Computed properties of Ti2IrO5 (C2/m)

The starting structure is that of Ti3O5 (Cmcm), with 1/3 of the Ti replaced by Ir in one ordered arrangement.

How was it computed?
r2SCAN: meta-GGA DFT (our DFT code), gave the structure
HSE06: hybrid DFT (our DFT code), at the r2SCAN geometry
PBEsol: plane-wave DFT (our DFT code), relaxed for itself

Computing times, on virtual CPUs of a shared AMD EPYC server
Method | k-points | One run
r2SCAN (our DFT code) | 8×8×3 | 82 s on 4 CPUs
r2SCAN (VASP) | 8×8×3 | not given
PBEsol (our DFT code) | 8×8×3 | 1.8 min on 1 CPU
r2SCAN (our DFT code, second run) | 8×8×3 | 88 s on 6 CPUs
HSE06 (our DFT code) | 8×8×3 | 5.2 min on 12 CPUs
One run is the wall time to compute the 16-atom cell from scratch, at fixed geometry with those k-points, plus any analysis of its bands, orbitals and charges, which differs between methods.

r2SCAN tends to overstate a metal's moments. HSE06 tends to make a metal's bands too wide and its moments too large, so a GGA is often nearer to measurement. The density of states is a broadened average over interpolated bands, and can be 20% or more from the value at the Fermi level itself. The spins were started parallel, and another order may lie lower.

Where are the atoms?
The crystal is monoclinic (C2/m). Its primitive cell in extended XYZ format, in Å:
16
Lattice="4.9014 -1.9771 -0.0157 4.9014 1.9771 -0.0157 -0.0312 0 9.7571" pbc="T T T"
O 2.513 0 7.278
O 7.258 0 2.448
O 5.352 0 5.994
O 4.419 0 3.731
O 4.409 0 1.217
O 5.362 0 8.509
O 1.791 0 0.611
O 7.98 0 9.115
O 7.923 0 5.565
O 1.848 0 4.161
Ti 3.001 0 2.397
Ti 6.77 0 7.328
Ti 6.257 0 4.239
Ti 3.514 0 5.487
Ir 3.469 0 9.183
Ir 6.303 0 0.543

What does the calculation predict?
Formation energy (eV/atom): r2SCAN gives −2.328
Spin moment per atom (μB): r2SCAN gives 0.12, HSE06 gives 0.12, PBEsol gives 0.03
Volume per atom (Å³): r2SCAN gives 11.82
Density of states within 0.4 eV of E_F (states/eV per atom): r2SCAN gives 0.28, HSE06 gives 0.12, PBEsol gives 0.31

It has no band gap in r2SCAN, and the states at the Fermi level are mainly Ti d. It has none in HSE06 either. VdW-DF2 in the program VASP disagrees on the density of states within 0.4 eV of E_F, giving 0.48 states/eV per atom. PBEsol+DMFT in the program w2dynamics has no result, as it moved more charge than its fixed density allows.

What is known of its stability?
At 0 K, PBEsol finds it unstable against strain.